Relaxed structures from a DFT study of In on Si's site in GeSi (F-43m)

They can include metastable forms and reference structures, such as a clean host or a free molecule. Learned potentials proposed many of the starting structures, and made any amorphous part.

A periodic cell (Ge27InSi26, charge -1), relaxed in r2SCAN:
54
Lattice="-8.3202 0 8.3202 0 8.3202 8.3202 -8.3202 8.3202 0" pbc="T T T"
Ge -5.543 2.777 2.774
Ge -0.064 2.837 2.841
Ge -8.319 5.557 2.774
Ge -11.083 8.319 2.774
Ge -5.468 8.242 2.85
Si -4.156 4.176 4.159
Si -6.913 6.929 4.173
Si -9.72 9.732 4.176
Ge -2.769 2.773 5.544
Ge -5.559 5.549 5.544
Ge -8.32 8.319 5.539
Ge -8.313 2.769 5.559
Ge -13.863 8.319 5.554
Si -6.913 4.174 6.926
Si -9.701 6.933 6.937
Si -4.152 6.939 6.924
Si -12.458 9.732 6.913
Si -6.932 9.712 6.93
Si -9.705 12.496 6.932
Ge -5.473 2.839 8.246
Ge -0.071 8.245 8.245
Ge -11.077 2.77 8.324
Ge -8.313 5.532 8.325
Ge -13.864 5.558 8.319
Ge -11.099 8.319 8.317
Ge -5.542 8.318 8.316
Ge -8.32 11.096 8.318
Ge -11.092 13.869 8.331
Si -9.709 4.173 9.725
Si -12.463 6.928 9.726
Si -6.93 6.937 9.707
In -15.244 9.7 9.706
Si -9.709 9.712 9.706
Si -4.155 9.711 9.708
Si -12.47 12.495 9.687
Si -6.932 12.492 9.706
Si -9.719 15.247 9.686
Ge -11.091 5.549 11.078
Ge -8.321 8.318 11.096
Ge -11.105 11.091 11.089
Ge -13.868 13.852 11.089
Si -9.712 6.938 12.486
Si -12.472 9.694 12.487
Si -6.929 9.711 12.482
Si -15.269 12.494 12.487
Si -9.701 12.477 12.477
Si -12.481 15.254 12.476
Ge -11.091 8.34 13.866
Ge -13.868 11.091 13.854
Ge -16.625 13.869 13.867
Ge -11.092 13.86 13.867
Si -9.709 9.694 15.248
Si -15.271 15.248 15.239
Si -12.481 12.477 15.258

A periodic cell (Ge27InSi26, charge +1), relaxed in r2SCAN:
54
Lattice="-8.3202 0 8.3202 0 8.3202 8.3202 -8.3202 8.3202 0" pbc="T T T"
Ge -2.762 0.008 2.764
Ge -8.306 5.565 2.777
Ge -2.78 5.559 2.78
Ge -0.078 2.939 2.87
Ge -5.455 8.273 2.867
Si -4.162 4.146 4.158
Si -6.906 6.921 4.175
Si -9.69 9.683 4.162
Ge -5.54 5.558 5.542
Ge -5.556 0.006 5.555
Ge -8.32 2.775 5.551
Ge -2.767 2.787 5.553
Ge -11.085 5.559 5.555
Ge -8.293 8.328 5.554
Ge -8.316 13.882 5.567
Si -6.942 4.181 6.914
Si -9.702 6.947 6.937
Si -4.147 6.926 6.932
Si -12.48 9.681 6.948
Si -6.915 9.709 6.944
Si -9.692 12.465 6.949
Ge -5.451 2.936 8.238
Ge -0.065 8.281 8.25
Ge -11.088 2.775 8.321
Ge -13.864 5.565 8.332
Ge -8.316 5.569 8.325
Ge -11.086 8.328 8.346
Ge -5.534 8.319 8.323
Ge -8.305 11.091 8.335
Ge -11.072 13.883 8.324
Si -9.726 4.182 9.698
Si -12.465 6.921 9.731
Si -6.925 6.934 9.715
In -15.238 9.697 9.727
Si -9.697 9.709 9.724
Si -4.154 9.707 9.706
Si -12.444 12.504 9.729
Si -6.926 12.484 9.714
Si -9.704 15.239 9.697
Ge -5.534 5.571 11.105
Ge -8.318 8.318 11.105
Ge -11.083 11.098 11.11
Ge -5.548 11.09 11.092
Si -9.708 6.926 12.493
Si -12.454 9.698 12.507
Si -6.934 9.706 12.484
Si -15.231 12.505 12.518
Si -9.696 12.49 12.486
Si -12.467 15.265 12.492
Ge -11.085 8.34 13.875
Ge -13.85 11.098 13.878
Si -9.713 9.696 15.247
Si -12.473 12.49 15.264
Si -15.265 15.239 15.255

A periodic cell (Ge27InSi26, atomic moments summing to 0.6 μB), relaxed in r2SCAN:
54
Lattice="-8.3202 0 8.3202 0 8.3202 8.3202 -8.3202 8.3202 0" pbc="T T T"
Ge -2.767 0.005 2.768
Ge -8.317 5.56 2.774
Ge -0.084 2.901 2.862
Ge -5.468 8.261 2.854
Si -4.163 4.162 4.157
Si -6.914 6.926 4.171
Si -9.713 9.707 4.172
Ge -11.091 5.549 5.548
Ge -5.552 5.556 5.541
Ge -8.309 8.324 5.547
Ge -5.555 0.006 5.552
Ge -8.319 2.774 5.552
Ge -2.774 2.782 5.55
Si -6.932 4.181 6.916
Si -9.707 6.941 6.935
Si -4.15 6.934 6.927
Si -12.476 9.708 6.932
Si -6.928 9.712 6.937
Si -9.7 12.482 6.939
Ge -5.47 2.893 8.245
Ge -0.072 8.264 8.245
Ge -11.086 2.774 8.32
Ge -13.867 5.561 8.324
Ge -8.319 5.554 8.321
Ge -11.095 8.326 8.331
Ge -5.54 8.319 8.317
Ge -8.315 11.094 8.326
Ge -11.084 13.876 8.328
Si -9.725 4.185 9.708
Si -12.47 6.928 9.725
Si -6.93 6.937 9.708
In -15.255 9.705 9.716
Si -9.703 9.711 9.712
Si -4.157 9.711 9.705
Si -12.459 12.502 9.71
Si -6.932 12.489 9.709
Si -9.714 15.245 9.692
Ge -11.102 5.559 11.088
Ge -5.544 5.556 11.098
Ge -8.319 8.32 11.096
Ge -11.094 11.094 11.096
Ge -5.549 11.094 11.09
Si -9.71 6.936 12.485
Si -12.466 9.697 12.492
Si -6.935 9.711 12.48
Si -15.25 12.504 12.505
Si -9.702 12.484 12.48
Si -12.477 15.263 12.485
Ge -11.091 8.341 13.867
Ge -13.863 11.093 13.864
Ge -16.633 13.878 13.876
Si -9.714 9.697 15.243
Si -15.27 15.245 15.247
Si -12.481 12.484 15.259

A periodic cell (Ge64InSi63, atomic moments summing to 0.6 μB), relaxed in r2SCAN:
128
Lattice="-11.0936 0 11.0936 0 11.0936 11.0936 -11.0936 11.0936 0" pbc="T T T"
Ge -2.767 0.004 2.767
Ge -11.091 8.333 2.771
Ge -0.079 2.88 2.855
Ge -8.237 11.022 2.86
Si -4.164 4.16 4.158
Si -6.937 6.934 4.158
Si -9.687 9.685 4.181
Si -12.49 12.487 4.171
Ge -5.546 0.003 5.549
Ge -5.551 5.55 5.545
Ge -13.867 8.324 5.547
Ge -11.086 11.097 5.541
Ge -2.782 2.779 5.555
Ge -11.094 5.553 5.55
Ge -0.001 5.565 5.562
Ge -8.324 8.31 5.56
Si -6.936 4.159 6.933
Si -9.703 6.935 6.935
Si -4.161 6.932 6.934
Si -12.478 9.711 6.931
Si -6.935 9.709 6.932
Si -15.253 12.48 6.934
Si -9.706 12.483 6.933
Si -12.479 15.252 6.936
Ge -8.328 0.004 8.327
Ge -11.092 2.772 8.328
Ge -5.539 2.777 8.313
Ge -13.867 5.548 8.322
Ge -8.323 5.566 8.305
Ge -16.641 8.325 8.321
Ge -11.094 8.321 8.318
Ge -5.547 8.328 8.32
Ge -13.87 11.095 8.319
Ge -8.322 11.096 8.322
Ge -11.093 13.866 8.323
Ge -13.864 16.644 8.324
Si -9.698 4.185 9.686
Si -12.48 6.935 9.709
Si -6.932 6.935 9.705
Si -15.258 9.711 9.712
Si -9.708 9.707 9.705
Si -4.159 9.709 9.707
Si -18.018 12.487 9.697
Si -12.483 12.48 9.706
Si -6.932 12.484 9.704
Si -15.251 15.253 9.709
Si -9.706 15.255 9.705
Si -12.477 18.025 9.71
Ge -8.241 2.88 11.015
Ge -0.084 11.02 11.01
Ge -13.861 2.772 11.096
Ge -16.638 5.553 11.094
Ge -11.092 5.551 11.096
Ge -5.532 5.565 11.095
Ge -19.418 8.333 11.098
Ge -13.871 8.321 11.095
Ge -8.319 8.324 11.093
Ge -16.648 11.098 11.103
Ge -11.094 11.095 11.094
Ge -5.549 11.096 11.094
Ge -13.866 13.866 11.095
Ge -8.32 13.87 11.095
Ge -11.091 16.638 11.098
Ge -13.881 19.401 11.097
Si -12.502 4.185 12.49
Si -15.253 6.935 12.485
Si -9.707 6.938 12.481
Si -18.007 9.685 12.502
Si -12.483 9.707 12.48
Si -6.932 9.706 12.482
In -20.801 12.471 12.481
Si -15.255 12.482 12.483
Si -9.707 12.481 12.481
Si -4.16 12.481 12.478
Si -18.005 15.279 12.472
Si -12.483 15.255 12.482
Si -6.931 15.256 12.48
Si -15.257 18.027 12.477
Si -9.708 18.03 12.481
Si -12.503 20.778 12.46
Ge -13.884 5.565 13.866
Ge -8.322 5.551 13.866
Ge -16.629 8.309 13.865
Ge -11.095 8.325 13.869
Ge -13.866 11.097 13.867
Ge -8.319 11.095 13.869
Ge -16.646 13.867 13.867
Ge -11.093 13.869 13.868
Ge -5.548 13.866 13.865
Ge -13.869 16.646 13.868
Ge -8.323 16.639 13.865
Ge -16.637 19.415 13.869
Si -12.484 6.936 15.255
Si -15.256 9.709 15.253
Si -9.706 9.707 15.257
Si -18.006 12.467 15.276
Si -12.483 12.484 15.257
Si -6.933 12.482 15.255
Si -20.81 15.279 15.277
Si -15.256 15.253 15.252
Si -9.709 15.256 15.257
Si -18.028 18.029 15.254
Si -12.478 18.032 15.251
Si -15.251 20.805 15.252
Ge -13.868 8.328 16.642
Ge -11.095 11.096 16.64
Ge -19.415 13.867 16.636
Ge -13.871 13.87 16.646
Ge -8.323 13.866 16.64
Ge -16.64 16.643 16.641
Ge -19.414 19.415 16.646
Ge -16.629 11.102 16.653
Si -12.481 9.71 18.03
Si -15.256 12.475 18.026
Si -9.71 12.481 18.028
Si -18.029 15.254 18.025
Si -12.477 15.252 18.031
Si -20.805 18.026 18.025
Si -15.253 18.028 18.028
Si -18.03 20.805 18.031
Ge -13.883 11.104 19.4
Ge -16.637 13.871 19.411
Ge -19.413 16.646 19.413
Ge -22.184 19.401 19.401
Si -12.503 12.465 20.779
Si -15.251 15.253 20.804
Si -18.03 18.033 20.804
Si -20.822 20.777 20.779

A periodic cell (Ge64InSi63, charge -1), relaxed in r2SCAN:
128
Lattice="-11.0936 0 11.0936 0 11.0936 11.0936 -11.0936 11.0936 0" pbc="T T T"
Ge -8.324 8.331 0.005
Ge -2.764 0.003 2.769
Ge -5.542 2.777 2.776
Ge -8.317 5.554 2.777
Ge -11.089 8.33 2.77
Ge -0.077 2.848 2.852
Ge -8.244 11.018 2.852
Si -4.154 4.163 4.165
Si -6.928 6.941 4.165
Si -9.687 9.689 4.179
Si -12.496 12.496 4.178
Ge -5.548 5.546 5.547
Ge -13.866 8.321 5.546
Ge -11.089 11.097 5.54
Ge -8.323 13.863 5.538
Ge -8.317 2.777 5.552
Ge -8.332 8.305 5.563
Ge -13.879 13.856 5.559
Si -6.928 4.163 6.94
Si -9.711 6.932 6.935
Si -4.16 6.933 6.933
Si -12.476 9.711 6.931
Si -6.929 9.701 6.926
Si -15.253 12.479 6.932
Si -9.707 12.481 6.934
Si -12.486 15.259 6.926
Ge -11.089 2.77 8.333
Ge -13.865 5.543 8.323
Ge -8.329 5.561 8.306
Ge -16.642 8.322 8.322
Ge -11.096 8.322 8.323
Ge -5.547 8.321 8.321
Ge -19.418 11.097 8.331
Ge -13.867 11.094 8.321
Ge -8.316 11.089 8.314
Ge -16.627 13.855 8.307
Ge -11.099 13.873 8.315
Ge -5.549 13.868 8.323
Ge -13.866 16.641 8.322
Ge -8.32 16.64 8.322
Si -9.685 4.177 9.689
Si -12.475 6.928 9.713
Si -6.929 6.928 9.703
Si -15.257 9.711 9.712
Si -9.703 9.707 9.707
Si -4.153 9.703 9.703
Si -18.01 12.498 9.691
Si -12.481 12.484 9.707
Si -6.935 12.476 9.708
Si -15.261 15.258 9.701
Si -9.71 15.253 9.707
Si -12.483 18.034 9.703
Ge -8.243 2.849 11.018
Ge -0.076 11.017 11.018
Ge -13.856 2.77 11.098
Ge -11.089 5.534 11.098
Ge -13.865 8.322 11.093
Ge -8.317 8.315 11.09
Ge -16.649 11.097 11.099
Ge -11.095 11.092 11.092
Ge -5.542 11.091 11.09
Ge -13.873 13.872 11.088
Ge -8.319 13.868 11.095
Ge -11.098 16.644 11.09
Ge -5.548 16.64 11.092
Ge -16.63 16.652 11.104
Ge -13.881 19.4 11.106
Si -12.497 4.176 12.501
Si -15.252 6.932 12.477
Si -9.707 6.932 12.48
Si -18.009 9.69 12.5
Si -12.48 9.707 12.485
Si -6.933 9.707 12.477
In -20.8 12.479 12.481
Si -15.253 12.481 12.48
Si -9.707 12.479 12.481
Si -4.159 12.48 12.48
Si -18.01 15.269 12.462
Si -12.48 15.253 12.477
Si -6.933 15.255 12.485
Si -15.255 18.025 12.483
Si -9.708 18.027 12.479
Si -12.497 20.782 12.462
Ge -8.324 5.537 13.863
Ge -13.88 5.56 13.858
Ge -16.625 8.306 13.855
Ge -11.097 8.315 13.871
Ge -5.548 8.321 13.869
Ge -13.874 11.09 13.872
Ge -8.318 11.094 13.869
Ge -16.649 13.863 13.864
Ge -11.093 13.868 13.868
Ge -13.866 16.64 13.868
Si -15.257 15.249 15.249
Si -18.031 18.022 15.249
Si -12.475 18.031 15.248
Si -15.249 20.804 15.249
Si -12.485 6.928 15.258
Si -15.261 9.701 15.258
Si -9.71 9.708 15.254
Si -18.009 12.461 15.271
Si -12.48 12.476 15.252
Si -6.932 12.484 15.255
Si -20.818 15.269 15.271
Si -9.702 15.254 15.253
Ge -13.866 8.322 16.64
Ge -8.319 8.321 16.639
Ge -11.097 11.091 16.646
Ge -13.865 13.869 16.639
Ge -16.642 16.639 16.64
Ge -11.096 16.639 16.639
Ge -16.641 22.184 16.64
Ge -16.627 11.104 16.654
Ge -22.178 16.652 16.651
Si -12.484 9.703 18.034
Si -15.254 12.485 18.027
Si -9.707 12.48 18.029
Si -18.032 15.249 18.024
Si -12.474 15.247 18.031
Si -20.798 18.025 18.025
Si -15.253 18.026 18.029
Si -18.033 20.804 18.031
Ge -13.882 11.105 19.4
Ge -22.175 19.4 19.4
Si -12.497 12.46 20.783
Si -15.25 15.248 20.806
Si -18.033 18.031 20.806
Si -20.819 20.783 20.784

A periodic cell (Ge27InSi26, net moment 1 μB), relaxed in HSE06:
54
Lattice="-8.3202 0 8.3202 0 8.3202 8.3202 -8.3202 8.3202 0" pbc="T T T"
Ge -8.315 5.558 2.773
Ge -0.08 2.906 2.86
Ge -5.464 8.256 2.861
Si -4.164 4.166 4.155
Si -6.914 6.923 4.173
Si -9.709 9.7 4.167
Ge -2.774 2.786 5.549
Ge -11.091 5.549 5.55
Ge -5.548 5.556 5.543
Ge -8.306 8.322 5.547
Ge -8.321 2.771 5.551
Si -6.936 4.186 6.912
Si -9.707 6.944 6.933
Si -4.154 6.939 6.928
Si -12.476 9.7 6.933
Si -6.927 9.713 6.937
Si -9.7 12.483 6.941
Ge -5.464 2.907 8.24
Ge -0.08 8.258 8.241
Ge -11.088 2.771 8.319
Ge -13.868 5.558 8.324
Ge -8.319 5.557 8.323
Ge -2.766 5.558 8.323
Ge -11.095 8.321 8.334
Ge -5.541 8.32 8.319
Ge -8.314 11.093 8.325
Si -9.727 4.186 9.705
Si -12.471 6.925 9.727
Si -6.931 6.943 9.709
In -15.252 9.688 9.712
Si -9.704 9.715 9.711
Si -4.159 9.714 9.705
Si -12.454 12.508 9.713
Si -6.931 12.489 9.708
Si -9.716 15.242 9.692
Ge -11.098 5.557 11.091
Ge -5.544 5.558 11.096
Ge -8.322 8.321 11.098
Ge -2.769 8.322 11.084
Ge -11.094 11.091 11.1
Ge -5.548 11.094 11.091
Si -9.711 6.938 12.486
Si -12.465 9.697 12.497
Si -6.935 9.714 12.48
Si -15.249 12.508 12.507
Si -9.702 12.487 12.48
Si -12.475 15.264 12.485
Ge -8.317 5.557 13.876
Ge -11.091 8.337 13.868
Ge -5.557 8.322 13.871
Ge -13.862 11.092 13.867
Si -9.718 9.698 15.242
Si -15.271 15.244 15.246
Si -12.48 12.487 15.259

A periodic cell (Ge27InSi26, charge -1), relaxed in HSE06:
54
Lattice="-8.3202 0 8.3202 0 8.3202 8.3202 -8.3202 8.3202 0" pbc="T T T"
Ge -5.543 2.777 2.774
Ge -0.064 2.837 2.841
Ge -8.319 5.557 2.774
Ge -11.083 8.319 2.774
Ge -5.468 8.242 2.85
Si -4.156 4.176 4.159
Si -6.913 6.929 4.173
Si -9.72 9.732 4.176
Ge -2.769 2.773 5.544
Ge -5.559 5.549 5.544
Ge -8.32 8.319 5.539
Ge -8.313 2.769 5.559
Ge -13.863 8.319 5.554
Si -6.913 4.174 6.926
Si -9.701 6.933 6.937
Si -4.152 6.939 6.924
Si -12.458 9.732 6.913
Si -6.932 9.712 6.93
Si -9.705 12.496 6.932
Ge -5.473 2.839 8.246
Ge -0.071 8.245 8.245
Ge -11.077 2.77 8.324
Ge -8.313 5.532 8.325
Ge -13.864 5.558 8.319
Ge -11.099 8.319 8.317
Ge -5.542 8.318 8.316
Ge -8.32 11.096 8.318
Ge -11.092 13.869 8.331
Si -9.709 4.173 9.725
Si -12.463 6.928 9.726
Si -6.93 6.937 9.707
In -15.244 9.7 9.706
Si -9.709 9.712 9.706
Si -4.155 9.711 9.708
Si -12.47 12.495 9.687
Si -6.932 12.492 9.706
Si -9.719 15.247 9.686
Ge -11.091 5.549 11.078
Ge -8.321 8.318 11.096
Ge -11.105 11.091 11.089
Ge -13.868 13.852 11.089
Si -9.712 6.938 12.486
Si -12.472 9.694 12.487
Si -6.929 9.711 12.482
Si -15.269 12.494 12.487
Si -9.701 12.477 12.477
Si -12.481 15.254 12.476
Ge -11.091 8.34 13.866
Ge -13.868 11.091 13.854
Ge -16.625 13.869 13.867
Ge -11.092 13.86 13.867
Si -9.709 9.694 15.248
Si -15.271 15.248 15.239
Si -12.481 12.477 15.258

A periodic cell (Ge27InSi26, charge +1), relaxed in HSE06:
54
Lattice="-8.3202 0 8.3202 0 8.3202 8.3202 -8.3202 8.3202 0" pbc="T T T"
Ge -2.766 0.005 2.76
Ge -8.306 5.558 2.777
Ge -2.777 5.561 2.786
Ge -0.084 2.952 2.876
Ge -5.449 8.264 2.874
Si -4.165 4.149 4.155
Si -6.908 6.915 4.176
Si -9.69 9.673 4.161
Ge -8.319 2.773 5.55
Ge -5.534 5.561 5.545
Ge -2.766 2.798 5.554
Ge -11.085 5.556 5.555
Ge -8.29 8.323 5.558
Ge -8.318 13.883 5.565
Si -6.944 4.187 6.909
Si -9.703 6.946 6.935
Si -4.147 6.932 6.935
Si -12.48 9.672 6.949
Si -6.918 9.711 6.946
Si -9.689 12.469 6.952
Ge -5.445 2.952 8.232
Ge -0.074 8.272 8.24
Ge -11.089 2.773 8.32
Ge -13.864 5.558 8.333
Ge -8.315 5.573 8.325
Ge -11.083 8.323 8.349
Ge -5.535 8.321 8.324
Ge -8.304 11.091 8.336
Ge -11.073 13.884 8.322
Si -9.729 4.187 9.695
Si -12.465 6.916 9.73
Si -6.926 6.941 9.714
In -15.243 9.677 9.719
Si -9.694 9.71 9.721
Si -4.155 9.71 9.706
Si -12.441 12.508 9.735
Si -6.925 12.483 9.714
Si -9.705 15.236 9.7
Ge -5.536 5.577 11.104
Ge -8.317 8.32 11.105
Ge -11.079 11.094 11.109
Ge -5.548 11.088 11.092
Si -9.706 6.932 12.493
Si -12.452 9.7 12.508
Si -6.934 9.71 12.483
Si -15.227 12.509 12.521
Si -9.697 12.49 12.487
Si -12.465 15.266 12.494
Ge -11.085 8.338 13.875
Ge -5.56 8.324 13.872
Ge -13.851 11.094 13.881
Si -9.717 9.699 15.243
Si -12.472 12.49 15.263
Si -15.262 15.235 15.254

A periodic cell (Ge27InSi26, net moment 1 μB), relaxed in DD-RSH-CAM:
54
Lattice="-8.3202 0 8.3202 0 8.3202 8.3202 -8.3202 8.3202 0" pbc="T T T"
Ge -8.315 5.558 2.773
Ge -0.085 2.908 2.864
Ge -5.462 8.253 2.864
Si -4.164 4.165 4.156
Si -6.915 6.923 4.174
Si -9.71 9.701 4.168
Ge -2.774 2.784 5.549
Ge -11.091 5.549 5.55
Ge -5.549 5.555 5.543
Ge -8.307 8.322 5.547
Ge -8.321 2.771 5.551
Si -6.936 4.186 6.912
Si -9.706 6.944 6.933
Si -4.153 6.938 6.928
Si -12.475 9.701 6.931
Si -6.927 9.713 6.937
Si -9.701 12.483 6.94
Ge -5.46 2.908 8.236
Ge -0.082 8.255 8.238
Ge -11.088 2.771 8.319
Ge -13.868 5.558 8.324
Ge -8.319 5.557 8.323
Ge -2.765 5.558 8.323
Ge -11.095 8.321 8.334
Ge -5.54 8.32 8.319
Ge -8.314 11.094 8.325
Si -9.728 4.186 9.704
Si -12.47 6.924 9.726
Si -6.931 6.943 9.709
In -15.253 9.695 9.713
Si -9.704 9.714 9.711
Si -4.159 9.714 9.705
Si -12.454 12.508 9.713
Si -6.931 12.489 9.708
Si -9.717 15.242 9.693
Ge -11.099 5.557 11.091
Ge -5.544 5.558 11.096
Ge -8.322 8.32 11.098
Ge -2.769 8.323 11.084
Ge -11.094 11.092 11.1
Ge -5.548 11.094 11.091
Si -9.711 6.937 12.487
Si -12.464 9.699 12.498
Si -6.935 9.713 12.48
Si -15.248 12.508 12.507
Si -9.702 12.487 12.48
Si -12.475 15.264 12.485
Ge -11.091 8.337 13.868
Ge -5.556 8.322 13.871
Ge -13.862 11.092 13.867
Ge -16.637 13.877 13.876
Si -9.719 9.699 15.241
Si -15.27 15.244 15.245
Si -12.48 12.486 15.259

A periodic cell (Ge27InSi26, charge -1), relaxed in DD-RSH-CAM:
54
Lattice="-8.3202 0 8.3202 0 8.3202 8.3202 -8.3202 8.3202 0" pbc="T T T"
Ge -5.543 2.777 2.774
Ge -0.064 2.837 2.841
Ge -8.319 5.557 2.774
Ge -11.083 8.319 2.774
Ge -5.468 8.242 2.85
Si -4.156 4.176 4.159
Si -6.913 6.929 4.173
Si -9.72 9.732 4.176
Ge -2.769 2.773 5.544
Ge -5.559 5.549 5.544
Ge -8.32 8.319 5.539
Ge -8.313 2.769 5.559
Ge -13.863 8.319 5.554
Si -6.913 4.174 6.926
Si -9.701 6.933 6.937
Si -4.152 6.939 6.924
Si -12.458 9.732 6.913
Si -6.932 9.712 6.93
Si -9.705 12.496 6.932
Ge -5.473 2.839 8.246
Ge -0.071 8.245 8.245
Ge -11.077 2.77 8.324
Ge -8.313 5.532 8.325
Ge -13.864 5.558 8.319
Ge -11.099 8.319 8.317
Ge -5.542 8.318 8.316
Ge -8.32 11.096 8.318
Ge -11.092 13.869 8.331
Si -9.709 4.173 9.725
Si -12.463 6.928 9.726
Si -6.93 6.937 9.707
In -15.244 9.7 9.706
Si -9.709 9.712 9.706
Si -4.155 9.711 9.708
Si -12.47 12.495 9.687
Si -6.932 12.492 9.706
Si -9.719 15.247 9.686
Ge -11.091 5.549 11.078
Ge -8.321 8.318 11.096
Ge -11.105 11.091 11.089
Ge -13.868 13.852 11.089
Si -9.712 6.938 12.486
Si -12.472 9.694 12.487
Si -6.929 9.711 12.482
Si -15.269 12.494 12.487
Si -9.701 12.477 12.477
Si -12.481 15.254 12.476
Ge -11.091 8.34 13.866
Ge -13.868 11.091 13.854
Ge -16.625 13.869 13.867
Ge -11.092 13.86 13.867
Si -9.709 9.694 15.248
Si -15.271 15.248 15.239
Si -12.481 12.477 15.258

A periodic cell (Ge27InSi26, charge +1), relaxed in DD-RSH-CAM:
54
Lattice="-8.3202 0 8.3202 0 8.3202 8.3202 -8.3202 8.3202 0" pbc="T T T"
Ge -2.765 0.005 2.761
Ge -8.306 5.559 2.777
Ge -2.778 5.56 2.786
Ge -0.088 2.954 2.88
Ge -5.447 8.262 2.876
Si -4.163 4.148 4.156
Si -6.909 6.915 4.177
Si -9.691 9.674 4.162
Ge -8.319 2.773 5.549
Ge -5.534 5.559 5.544
Ge -2.767 2.795 5.554
Ge -11.085 5.557 5.555
Ge -8.29 8.324 5.557
Ge -8.318 13.882 5.566
Si -6.945 4.187 6.909
Si -9.703 6.947 6.936
Si -4.147 6.931 6.935
Si -12.479 9.673 6.948
Si -6.917 9.71 6.946
Si -9.69 12.468 6.951
Ge -5.441 2.953 8.228
Ge -0.076 8.27 8.238
Ge -11.089 2.773 8.32
Ge -13.864 5.559 8.332
Ge -8.315 5.573 8.325
Ge -11.083 8.324 8.349
Ge -5.534 8.32 8.324
Ge -8.304 11.091 8.336
Ge -11.072 13.883 8.322
Si -9.73 4.188 9.694
Si -12.464 6.916 9.729
Si -6.926 6.941 9.714
In -15.242 9.686 9.719
Si -9.694 9.71 9.722
Si -4.156 9.71 9.706
Si -12.44 12.509 9.735
Si -6.925 12.483 9.714
Si -9.706 15.236 9.7
Ge -5.535 5.576 11.105
Ge -8.317 8.319 11.105
Ge -11.079 11.094 11.109
Ge -5.548 11.088 11.092
Si -9.706 6.931 12.493
Si -12.452 9.701 12.509
Si -6.934 9.709 12.483
Si -15.226 12.51 12.521
Si -9.697 12.49 12.487
Si -12.466 15.267 12.494
Ge -11.085 8.338 13.875
Ge -5.559 8.324 13.872
Ge -13.851 11.094 13.882
Si -9.717 9.699 15.242
Si -12.472 12.49 15.263
Si -15.261 15.234 15.253
